Computed properties of In2PSb (Pmn21)

This crystal was derived from In2AsSb (Pmn21; itself made from InAs by substitution) by replacing As by P.

The geometry is from PBE (VASP, 520 eV cutoff) under symmetry constraints. Values from the machine-learned potential PET-MAD-S 1.6 follow a separate relaxation.

Computing times, on virtual CPUs of a shared server
Method | k-points | One run
PBE (VASP) | 8×4×6 | 3.5 min on 4 CPUs
PET-MAD-S 1.6 | n/a | under 1 s on 1 CPU
One run is the wall time to compute the 8-atom cell from scratch, at fixed geometry with those k-points, plus any analysis of its bands, orbitals and charges, which differs between methods.

The formation energy's elemental references include orthorhombic P.

Formation energy (eV/atom): PBE gives −0.148, PET-MAD-S 1.6 gives −0.270
Volume per atom (Å³): PBE gives 31.07, PET-MAD-S 1.6 gives 29.95
Bulk modulus (GPa): PET-MAD-S 1.6 gives 52

It has no band gap in PBE.

At 0 K, PET-MAD-S 1.6 finds no imaginary vibration in a supercell of 32 atoms.

data_In2PSb
_symmetry_space_group_name_H-M 'Pmn21'
_symmetry_Int_Tables_number 31
_cell_length_a 4.443
_cell_length_b 8.925
_cell_length_c 6.268
_cell_angle_alpha 90
_cell_angle_beta 90
_cell_angle_gamma 90
loop_
_atom_site_label
_atom_site_fract_x
_atom_site_fract_y
_atom_site_fract_z
P1 0 0.6115 0.0002
In1 0 0.3913 0.2726
In2 0 0.8539 0.2251
Sb1 0 0.1329 0.0021